Relaxed structures: MnAl6

The amount of Si in MnAl6 was varied, by putting it in place of one Al atom (site 2 of 3) in cells of 42, 28 and 14 atoms. In each cell the atoms and the lattice relaxed.

MnAl6 (Cmcm), relaxed in HSEsol:
{"group": "Cmcm", "cell": {"a": 7.446, "b": 6.364, "c": 8.706}, "sites": [["Al", "8e", 0.1721, 0, 0], ["Al", "8f", 0, 0.3587, 0.1008], ["Al", "8g", 0.183, 0.2844, 0.75], ["Mn", "4c", 0, 0.0443, 0.25]]}

Si substituting for Al (site 2 of 3) in MnAl6 (Cmcm), 2.78% Si, relaxed in r2SCAN:
42
Lattice="-7.4676 0 0 0 -0.0244 -8.728 3.7338 -9.5769 -0.0269" pbc="T T T"
Al -1.292 -6.432 -8.744
Al 1.292 -6.432 -8.744
Al -6.159 -0.111 -8.698
Al -1.309 -0.111 -8.698
Al -3.734 -7.386 -7.957
Al 0 -4.127 -7.891
Si -3.734 -0.833 -7.713
Mn -3.734 -9.336 -6.558
Al -1.38 -8.233 -6.572
Al 1.38 -8.233 -6.572
Mn 0 -6.153 -6.573
Al -5.1 -5.031 -6.613
Al -2.368 -5.031 -6.613
Mn -3.734 -2.876 -6.596
Al -6.112 -1.86 -6.494
Al -1.356 -1.86 -6.494
Al -3.734 -7.249 -5.318
Al 0 -4.129 -5.264
Al -3.734 -0.979 -5.138
Al -2.441 -9.533 -4.387
Al 2.441 -9.533 -4.387
Al -1.306 -6.382 -4.382
Al 1.306 -6.382 -4.382
Al -5.033 -3.271 -4.387
Al -2.435 -3.271 -4.387
Al 0 -2.257 -3.565
Al 0 -8.648 -3.531
Al -3.734 -5.533 -3.443
Al -5.102 -1.367 -2.261
Al -2.366 -1.367 -2.261
Al -2.365 -7.753 -2.166
Al 2.365 -7.753 -2.166
Mn 0 -6.668 -2.185
Al -1.368 -4.564 -2.176
Al 1.368 -4.564 -2.176
Mn -3.734 -3.456 -2.209
Mn 0 -0.27 -2.174
Al 0 -8.744 -0.902
Al 0 -2.32 -0.938
Al -3.734 -5.415 -0.812
Al -5.03 -3.101 -0.03
Al -2.438 -3.101 -0.03

Si substituting for Al (site 2 of 3) in MnAl6 (Cmcm), 2.78% Si, relaxed in PBEsol:
42
Lattice="-7.4705 0 0 0 -0.0224 -8.7453 3.7353 -9.5973 -0.0247" pbc="T T T"
Al -1.293 -6.442 -8.76
Al 1.293 -6.442 -8.76
Al -6.163 -0.101 -8.718
Al -1.307 -0.101 -8.718
Al -3.735 -7.388 -7.96
Al 0 -4.13 -7.897
Si -3.735 -0.845 -7.747
Mn -3.735 -9.346 -6.572
Al -1.375 -8.246 -6.588
Al 1.375 -8.246 -6.588
Mn 0 -6.156 -6.584
Al -5.098 -5.034 -6.616
Al -2.372 -5.034 -6.616
Mn -3.735 -2.876 -6.606
Al -6.116 -1.853 -6.515
Al -1.355 -1.853 -6.515
Al -3.735 -7.268 -5.32
Al 0 -4.133 -5.269
Al -3.735 -0.962 -5.168
Al -2.442 -9.56 -4.394
Al 2.442 -9.56 -4.394
Al -1.304 -6.399 -4.39
Al 1.304 -6.399 -4.39
Al -5.034 -3.264 -4.392
Al -2.437 -3.264 -4.392
Al 0 -2.271 -3.555
Al 0 -8.675 -3.528
Al -3.735 -5.541 -3.459
Al -5.099 -1.374 -2.252
Al -2.372 -1.374 -2.252
Al -2.369 -7.776 -2.173
Al 2.369 -7.776 -2.173
Mn 0 -6.687 -2.19
Al -1.365 -4.579 -2.184
Al 1.365 -4.579 -2.184
Mn -3.735 -3.472 -2.209
Mn 0 -0.279 -2.178
Al 0 -8.756 -0.898
Al 0 -2.323 -0.926
Al -3.735 -5.438 -0.825
Al -5.03 -3.116 -0.028
Al -2.44 -3.116 -0.028

Si substituting for Al (site 2 of 3) in MnAl6 (Cmcm), 2.78% Si, relaxed in r2SCAN+rVV10:
42
Lattice="-7.4599 0 0 0 -0.0239 -8.7148 3.73 -9.5641 -0.0263" pbc="T T T"
Al -1.291 -6.424 -8.73
Al 1.291 -6.424 -8.73
Al -6.152 -0.113 -8.685
Al -1.308 -0.113 -8.685
Al -3.73 -7.379 -7.948
Al 0 -4.122 -7.88
Si -3.73 -0.833 -7.701
Al -1.378 -8.224 -6.562
Al 1.378 -8.224 -6.562
Mn 0 -6.146 -6.563
Al -5.094 -5.026 -6.604
Al -2.366 -5.026 -6.604
Mn -3.73 -2.874 -6.586
Mn -3.73 -9.325 -6.547
Al -6.106 -1.859 -6.483
Al -1.354 -1.859 -6.483
Al -3.73 -7.238 -5.31
Al 0 -4.125 -5.255
Al -3.73 -0.98 -5.126
Al -2.438 -9.518 -4.38
Al 2.438 -9.518 -4.38
Al -1.306 -6.373 -4.375
Al 1.306 -6.373 -4.375
Al -5.028 -3.268 -4.38
Al -2.432 -3.268 -4.38
Al 0 -2.251 -3.563
Al 0 -8.634 -3.527
Al -3.73 -5.526 -3.436
Al -5.097 -1.363 -2.259
Al -2.363 -1.363 -2.259
Al -2.362 -7.74 -2.161
Al 2.362 -7.74 -2.161
Mn 0 -6.656 -2.181
Al -1.366 -4.556 -2.172
Al 1.366 -4.556 -2.172
Mn -3.73 -3.449 -2.205
Mn 0 -0.267 -2.17
Al 0 -8.731 -0.9
Al 0 -2.316 -0.937
Al -3.73 -5.404 -0.806
Al -5.025 -3.094 -0.03
Al -2.435 -3.094 -0.03

Si substituting for Al (site 2 of 3) in MnAl6 (Cmcm), 2.78% Si, relaxed in HSEsol:
42
Lattice="-7.4382 0 0 0 -0.024 -8.676 3.7191 -9.5299 -0.0264" pbc="T T T"
Al -1.282 -6.391 -8.693
Al 1.282 -6.391 -8.693
Al -6.147 -0.091 -8.647
Al -1.292 -0.091 -8.647
Al -3.719 -7.323 -7.878
Al 0 -4.103 -7.827
Si -3.719 -0.845 -7.703
Al -5.079 -4.989 -6.555
Al -2.36 -4.989 -6.555
Mn -3.719 -2.846 -6.558
Mn -3.719 -9.274 -6.523
Al -1.374 -8.174 -6.537
Al 1.374 -8.174 -6.537
Mn 0 -6.107 -6.532
Al -6.087 -1.831 -6.47
Al -1.351 -1.831 -6.47
Al -3.719 -7.231 -5.265
Al 0 -4.105 -5.228
Al -3.719 -0.949 -5.149
Al -2.437 -9.506 -4.363
Al 2.437 -9.506 -4.363
Al -1.29 -6.359 -4.356
Al 1.29 -6.359 -4.356
Al -5.005 -3.228 -4.358
Al -2.433 -3.228 -4.358
Al 0 -8.623 -3.496
Al 0 -2.26 -3.516
Al -3.719 -5.488 -3.447
Al -2.357 -7.733 -2.162
Al 2.357 -7.733 -2.162
Mn 0 -6.651 -2.176
Al -1.361 -4.56 -2.172
Al 1.361 -4.56 -2.172
Mn -3.719 -3.456 -2.194
Al -5.08 -1.381 -2.227
Al -2.358 -1.381 -2.227
Mn 0 -0.286 -2.156
Al 0 -8.684 -0.891
Al 0 -2.304 -0.912
Al -3.719 -5.414 -0.842
Al -5 -3.111 -0.028
Al -2.438 -3.111 -0.028

Si substituting for Al (site 2 of 3) in MnAl6 (Cmcm), 2.78% Si, relaxed in HSE06:
42
Lattice="-7.4751 0 0 0 -0.0256 -8.7214 3.7375 -9.5813 -0.0282" pbc="T T T"
Al -1.289 -6.428 -8.739
Al 1.289 -6.428 -8.739
Al -6.177 -0.091 -8.691
Al -1.298 -0.091 -8.691
Al -3.738 -7.357 -7.916
Al 0 -4.125 -7.869
Si -3.738 -0.841 -7.742
Mn -3.738 -9.322 -6.558
Al -1.382 -8.216 -6.572
Al 1.382 -8.216 -6.572
Mn 0 -6.138 -6.566
Al -5.103 -5.015 -6.59
Al -2.372 -5.015 -6.59
Mn -3.738 -2.859 -6.595
Al -6.118 -1.839 -6.505
Al -1.357 -1.839 -6.505
Al -3.738 -7.267 -5.292
Al 0 -4.124 -5.257
Al -3.738 -0.953 -5.177
Al -2.447 -9.559 -4.387
Al 2.447 -9.559 -4.387
Al -1.298 -6.394 -4.379
Al 1.298 -6.394 -4.379
Al -5.031 -3.245 -4.383
Al -2.444 -3.245 -4.383
Al 0 -8.674 -3.516
Al -3.738 -5.521 -3.467
Al 0 -2.276 -3.534
Al -2.369 -7.777 -2.175
Al 2.369 -7.777 -2.175
Mn 0 -6.691 -2.188
Al -1.368 -4.587 -2.184
Al 1.368 -4.587 -2.184
Mn -3.738 -3.477 -2.207
Al -5.105 -1.391 -2.24
Al -2.37 -1.391 -2.24
Mn 0 -0.291 -2.166
Al 0 -8.737 -0.9
Al -3.738 -5.45 -0.851
Al 0 -2.321 -0.917
Al -5.026 -3.131 -0.03
Al -2.449 -3.131 -0.03

Si substituting for Al (site 2 of 3) in MnAl6 (Cmcm), 4.17% Si, relaxed in r2SCAN:
28
Lattice="0 6.3751 0.0329 -7.4612 0 0 3.7306 -3.1429 8.7134" pbc="T T T"
Al -6.155 6.333 0.057
Al -1.306 6.333 0.057
Al 0 2.258 0.859
Si -3.731 5.535 0.985
Mn 0 0.265 2.185
Al -5.111 1.397 2.182
Al -2.35 1.397 2.182
Mn -3.731 3.524 2.158
Al -6.109 4.541 2.219
Al -1.352 4.541 2.219
Al -3.731 -0.889 3.508
Al 0 2.287 3.51
Al -1.303 0.008 4.358
Al 1.303 0.008 4.358
Al -5.031 3.226 4.377
Al -2.431 3.226 4.377
Al -3.731 0.95 5.225
Al 0 4.12 5.264
Mn 0 -0.238 6.549
Al -1.364 1.853 6.515
Al 1.364 1.853 6.515
Al -2.361 -1.33 6.556
Al 2.361 -1.33 6.556
Mn -3.731 2.956 6.566
Al 0 -2.273 7.865
Al -3.731 0.935 7.85
Al -1.292 0.072 8.713
Al 1.292 0.072 8.713

Si substituting for Al (site 2 of 3) in MnAl6 (Cmcm), 4.17% Si, relaxed in PBEsol:
28
Lattice="0 6.3899 0.0292 -7.4649 0 0 3.7325 -3.1552 8.7286" pbc="T T T"
Al -6.159 6.348 0.052
Al -1.306 6.348 0.052
Al 0 2.267 0.86
Si -3.732 5.535 0.972
Mn 0 0.273 2.187
Al -5.107 1.399 2.179
Al -2.358 1.399 2.179
Mn -3.732 3.533 2.162
Al -6.113 4.561 2.22
Al -1.352 4.561 2.22
Al -3.732 -0.89 3.511
Al 0 2.299 3.508
Al -1.302 0.01 4.366
Al 1.302 0.01 4.366
Al -5.032 3.227 4.382
Al -2.433 3.227 4.382
Al -3.732 0.944 5.237
Al 0 4.122 5.274
Al -1.36 1.85 6.531
Al 1.36 1.85 6.531
Al -2.365 -1.344 6.566
Al 2.365 -1.344 6.566
Mn 0 -0.249 6.559
Mn -3.732 2.951 6.575
Al 0 -2.278 7.885
Al -3.732 0.93 7.863
Al -1.292 0.068 8.727
Al 1.292 0.068 8.727

Si substituting for Al (site 2 of 3) in MnAl6 (Cmcm), 4.17% Si, relaxed in r2SCAN+rVV10:
28
Lattice="0 6.3665 0.0325 -7.4536 0 0 3.7268 -3.1391 8.7004" pbc="T T T"
Al -6.149 6.324 0.056
Al -1.305 6.324 0.056
Al 0 2.253 0.856
Si -3.727 5.525 0.982
Mn 0 0.263 2.181
Al -5.105 1.393 2.179
Al -2.349 1.393 2.179
Mn -3.727 3.517 2.155
Al -6.103 4.533 2.216
Al -1.351 4.533 2.216
Al -3.727 -0.889 3.504
Al 0 2.283 3.505
Al -1.302 0.008 4.352
Al 1.302 0.008 4.352
Al -5.026 3.222 4.37
Al -2.428 3.222 4.37
Al -3.727 0.95 5.216
Al 0 4.115 5.255
Al -2.358 -1.327 6.546
Al 2.358 -1.327 6.546
Mn 0 -0.237 6.539
Al -1.363 1.852 6.506
Al 1.363 1.852 6.506
Mn -3.727 2.953 6.556
Al -3.727 0.934 7.84
Al 0 -2.269 7.855
Al -1.291 0.071 8.7
Al 1.291 0.071 8.7

Si substituting for Al (site 2 of 3) in MnAl6 (Cmcm), 4.17% Si, relaxed in HSEsol:
28
Lattice="0 6.3449 0.0301 -7.4306 0 0 3.7153 -3.1315 8.6596" pbc="T T T"
Al -6.139 6.305 0.056
Al -1.291 6.305 0.056
Al 0 2.251 0.859
Si -3.715 5.501 0.964
Mn -3.715 3.521 2.144
Mn 0 0.279 2.171
Al -5.088 1.405 2.162
Al -2.343 1.405 2.162
Al -6.082 4.541 2.206
Al -1.349 4.541 2.206
Al -3.715 -0.888 3.482
Al 0 2.281 3.479
Al -1.29 0.009 4.331
Al 1.29 0.009 4.331
Al -5.003 3.206 4.348
Al -2.428 3.206 4.348
Al -3.715 0.941 5.195
Al 0 4.094 5.235
Al -2.351 -1.347 6.514
Al 2.351 -1.347 6.514
Mn 0 -0.254 6.507
Al -1.357 1.824 6.479
Al 1.357 1.824 6.479
Mn -3.715 2.922 6.526
Al 0 -2.258 7.818
Al -3.715 0.924 7.798
Al -1.28 0.067 8.659
Al 1.28 0.067 8.659

Si substituting for Al (site 2 of 3) in MnAl6 (Cmcm), 4.17% Si, relaxed in HSE06:
28
Lattice="0 6.379 0.0313 -7.4662 0 0 3.7331 -3.1469 8.7051" pbc="T T T"
Al -6.168 6.339 0.058
Al -1.298 6.339 0.058
Al 0 2.267 0.864
Si -3.733 5.54 0.973
Mn 0 0.284 2.182
Al -5.113 1.416 2.174
Al -2.354 1.416 2.174
Mn -3.733 3.543 2.155
Al -6.111 4.568 2.219
Al -1.355 4.568 2.219
Al -3.733 -0.891 3.501
Al 0 2.298 3.496
Al -1.298 0.01 4.354
Al 1.298 0.01 4.354
Al -5.028 3.224 4.372
Al -2.438 3.224 4.372
Al -3.733 0.944 5.223
Al 0 4.114 5.263
Al -2.363 -1.356 6.548
Al 2.363 -1.356 6.548
Mn 0 -0.257 6.542
Al -1.364 1.832 6.513
Al 1.364 1.832 6.513
Mn -3.733 2.935 6.561
Al -3.733 0.925 7.838
Al 0 -2.275 7.855
Al -1.287 0.068 8.704
Al 1.287 0.068 8.704

Si substituting for Al (site 2 of 3) in MnAl6 (Cmcm), 8.33% Si, relaxed in r2SCAN:
14
Lattice="3.7167 -3.17 -0.0349 3.7167 3.17 0.0349 0 0.0948 8.7512" pbc="T T T"
Al 1.298 -0.016 0.005
Al 6.136 -0.016 0.005
Si 3.717 -0.853 0.928
Mn 3.717 -2.832 2.114
Al 2.36 1.385 2.208
Al 5.073 1.385 2.208
Al 3.717 -0.861 3.502
Al 1.303 0.051 4.365
Al 6.131 0.051 4.365
Al 3.717 0.964 5.259
Al 2.356 -1.295 6.525
Al 5.077 -1.295 6.525
Mn 3.717 2.965 6.603
Al 3.717 0.937 7.894

Si substituting for Al (site 2 of 3) in MnAl6 (Cmcm), 8.33% Si, relaxed in PBEsol:
14
Lattice="3.7169 -3.1781 -0.0316 3.7169 3.1781 0.0316 0 0.0857 8.7649" pbc="T T T"
Al 1.298 -0.015 0.005
Al 6.136 -0.015 0.005
Si 3.717 -0.869 0.916
Mn 3.717 -2.84 2.121
Al 2.363 1.389 2.205
Al 5.07 1.389 2.205
Al 3.717 -0.859 3.499
Al 1.301 0.047 4.374
Al 6.133 0.047 4.374
Al 3.717 0.955 5.273
Al 2.36 -1.308 6.544
Al 5.073 -1.308 6.544
Mn 3.717 2.961 6.612
Al 3.717 0.938 7.914

Si substituting for Al (site 2 of 3) in MnAl6 (Cmcm), 8.33% Si, relaxed in r2SCAN+rVV10:
14
Lattice="3.7126 -3.1663 -0.0344 3.7126 3.1663 0.0344 0 0.0935 8.7359" pbc="T T T"
Al 1.297 -0.016 0.005
Al 6.128 -0.016 0.005
Si 3.713 -0.854 0.925
Mn 3.713 -2.832 2.111
Al 2.358 1.381 2.204
Al 5.067 1.381 2.204
Al 3.713 -0.863 3.498
Al 1.302 0.05 4.357
Al 6.123 0.05 4.357
Al 3.713 0.964 5.247
Al 2.354 -1.292 6.514
Al 5.071 -1.292 6.514
Mn 3.713 2.963 6.591
Al 3.713 0.937 7.881

Si substituting for Al (site 2 of 3) in MnAl6 (Cmcm), 8.33% Si, relaxed in HSEsol:
14
Lattice="3.6987 -3.1562 -0.0358 3.6987 3.1562 0.0358 0 0.0975 8.6953" pbc="T T T"
Al 1.285 -0.015 0.008
Al 6.112 -0.015 0.008
Si 3.699 -0.866 0.899
Mn 3.699 -2.808 2.1
Al 2.348 1.396 2.192
Al 5.049 1.396 2.192
Al 3.699 -0.849 3.463
Al 1.29 0.054 4.34
Al 6.107 0.054 4.34
Al 3.699 0.958 5.235
Al 2.346 -1.306 6.489
Al 5.051 -1.306 6.489
Mn 3.699 2.94 6.566
Al 3.699 0.95 7.852

Si substituting for Al (site 2 of 3) in MnAl6 (Cmcm), 8.33% Si, relaxed in HSE06:
14
Lattice="3.7163 -3.1728 -0.0373 3.7163 3.1728 0.0373 0 0.1016 8.7431" pbc="T T T"
Al 1.292 -0.016 0.008
Al 6.14 -0.016 0.008
Si 3.716 -0.863 0.905
Mn 3.716 -2.819 2.11
Al 2.359 1.407 2.207
Al 5.073 1.407 2.207
Al 3.716 -0.849 3.48
Al 1.298 0.056 4.364
Al 6.135 0.056 4.364
Al 3.716 0.963 5.264
Al 2.357 -1.313 6.524
Al 5.075 -1.313 6.524
Mn 3.716 2.955 6.604
Al 3.716 0.952 7.892
